Computed properties of Zr4GeSi7 (C2)

This crystal was modelled from Ti4GeSi7 (C2; itself made from TiSi2 by substitution) by replacing Ti by Zr.

How was it computed?
VASP relaxed the cell in PBEsol, with PBE PAW potentials (Si, Ge_d, Zr_sv), a 500 eV cutoff, Gaussian smearing of 0.1 eV. A copy was also relaxed with the machine-learned potential PET-OMat-S.

Computing times, on virtual CPUs of a shared server
Method | k-points | One run
PBEsol (VASP) | 8×8×4 | 4.6 min on 6 CPUs
revTPSS (VASP) | 8×8×4 | 8.2 min on 12 CPUs
PET-OMat-S | n/a | under 1 s on 1 CPU
One run is the wall time to compute the 12-atom cell from scratch, at fixed geometry with those k-points, plus any analysis of its bands, orbitals and charges, which differs between methods.

The density of states is a broadened average over interpolated bands, and can be 20% or more from the value at the Fermi level itself.

Where are the atoms?
Monoclinic, C2 (No. 5), with a = 5.083 Å, b = 8.641 Å, c = 8.959 Å, β = 90.0°
Si 2b (0, 0.657, 1/2), 4c (0.256, 0.407, 0.246), 4c (0.250, 0.094, 0.250), 2a (0, 0.156, 0), 2a (0, 0.843, 0)
Zr 2b (0, 0.000, 1/2), 4c (0.250, 0.749, 0.249), 2a (0, 0.500, 0)
Ge 2b (0, 0.343, 1/2)

What is known of its stability?
At 0 K, PET-OMat-S finds no imaginary vibration in a supercell of 48 atoms.

What does the calculation predict?
Method | Formation energy (eV/atom) | Volume per atom (Å³) | Bulk modulus (GPa) | Density of states within 0.4 eV of E_F (states/eV per atom)
PBEsol | −0.660 | 16.40 | n/a | 0.33
PET-OMat-S | −0.551 | 16.95 | 117 | n/a

It has no band gap in PBEsol, and the states at the Fermi level are mainly Zr d and Si p.